Tetragonal MnFe2Pt2Co from first principles

MnFe2Pt2Co was modelled from MnFe2Pt2Ni (P4/mmm; itself made from FePt by substitution) by replacing Ni by Co.

How was it computed?
Structure relaxed by r2SCAN in the program VASP. Also run on that structure: revTPSS (VASP). Relaxed separately: PBEsol (GPAW) and the machine-learned potential PET-OMat-S.

Computing times, on virtual CPUs of a shared Intel Xeon server
Method | k-points | One run
r2SCAN (VASP) | 13×13×3 | not given
PBEsol (GPAW) | 13×13×3 | 2.2 min on 6 CPUs
revTPSS (VASP) | 13×13×3 | not given
PET-OMat-S | n/a | under 1 s on 1 CPU
One run is the wall time to compute the 6-atom cell from scratch, at fixed geometry with those k-points, plus any analysis of its bands, orbitals and charges, which differs between methods.

r2SCAN tends to overstate a metal's moments. The formation energy's elemental references include antiferromagnetic fcc Mn. The density of states is a broadened average over interpolated bands, and can be 20% or more from the value at the Fermi level itself. Bulk MnFe2Pt2Co was computed with parallel spins. At its relaxed geometry under PBEsol, the lower of two antiparallel starts ends within 15 meV per magnetic atom, so the true order is left open.

What does the calculation predict?
Property | Method and value
Formation energy (eV/atom) | r2SCAN gives −0.390, PBEsol gives −0.118, PET-OMat-S gives −0.191
Spin moment per atom (μB) | r2SCAN gives 2.15, PBEsol gives 1.97, revTPSS gives 2.08
Volume per atom (Å³) | r2SCAN gives 13.47, PBEsol gives 13.00, PET-OMat-S gives 13.47
Bulk modulus (GPa) | PET-OMat-S gives 181
Density of states at E_F (states/eV per atom) | r2SCAN gives 0.39, PBEsol gives 0.70, revTPSS gives 0.49

It has no band gap in r2SCAN.

What is known of its stability?
At 0 K, PET-OMat-S finds no imaginary vibration in a supercell of 24 atoms.

Where are the atoms?
The crystal is tetragonal (P4/mmm). Its primitive cell in fractional coordinates:
a, b, c = 2.831, 2.831, 10.084 Å; α, β, γ = 90°, 90°, 90°
Mn 0 0 0.5
Fe 0 0 0.8576
Fe 0 0 0.1424
Co 0.5 0.5 0
Pt 0.5 0.5 0.3113
Pt 0.5 0.5 0.6887